Relaxed structures: BaPd2

In BaPd2, one Pd atom in 16 was replaced by Cu or Ag. All runs used one cell of 24 atoms, in which the atoms and the lattice relaxed.

BaPd2 (Fd-3m), relaxed in r2SCAN (VASP):
{"group": "Fd-3m", "origin": 2, "cell": {"a": 8.018}, "sites": [["Ba", "8a", 0.125, 0.125, 0.125], ["Pd", "16d", 0, 0, 0.5]]}

BaPd2 (Fd-3m), relaxed in PBEsol (Quantum ESPRESSO):
{"group": "Fd-3m", "origin": 2, "cell": {"a": 7.924}, "sites": [["Ba", "8a", 0.125, 0.125, 0.125], ["Pd", "16d", 0, 0, 0.5]]}

Cu substituting for Pd in BaPd2 (Fd-3m), 1 in 16, relaxed in r2SCAN (VASP):
{"group": "R-3m", "cell": {"a": 11.382, "c": 13.716}, "sites": [["Ba", "6c", 0, 0, 0.1259], ["Ba", "18h", 0.003, 0.5015, 0.8746], ["Cu", "3b", 0, 0, 0.5], ["Pd", "9d", 0, 0.5, 0.5], ["Pd", "18f", 0, 0.2504, 0], ["Pd", "18h", 0.0828, 0.1656, 0.6609]]}

Cu substituting for Pd in BaPd2 (Fd-3m), 1 in 16, relaxed in PBEsol (Quantum ESPRESSO):
{"group": "R-3m", "cell": {"a": 11.237, "c": 13.571}, "sites": [["Ba", "6c", 0, 0, 0.1257], ["Ba", "18h", 0.0026, 0.5013, 0.8748], ["Cu", "3b", 0, 0, 0.5], ["Pd", "9d", 0, 0.5, 0.5], ["Pd", "18f", 0, 0.2503, 0], ["Pd", "18h", 0.0829, 0.1658, 0.6614]]}

Ag substituting for Pd in BaPd2 (Fd-3m), 1 in 16, relaxed in r2SCAN (VASP):
{"group": "R-3m", "cell": {"a": 11.405, "c": 13.852}, "sites": [["Ag", "3b", 0, 0, 0.5], ["Ba", "6c", 0, 0, 0.1239], ["Ba", "18h", 0.0048, 0.5024, 0.8749], ["Pd", "9d", 0, 0.5, 0.5], ["Pd", "18f", 0, 0.2502, 0], ["Pd", "18h", 0.0838, 0.1676, 0.6663]]}

Ag substituting for Pd in BaPd2 (Fd-3m), 1 in 16, relaxed in PBEsol (Quantum ESPRESSO):
{"group": "R-3m", "cell": {"a": 11.263, "c": 13.701}, "sites": [["Ag", "3b", 0, 0, 0.5], ["Ba", "6c", 0, 0, 0.1239], ["Ba", "18h", 0.0043, 0.5022, 0.875], ["Pd", "9d", 0, 0.5, 0.5], ["Pd", "18f", 0, 0.2502, 0], ["Pd", "18h", 0.0837, 0.1675, 0.6665]]}
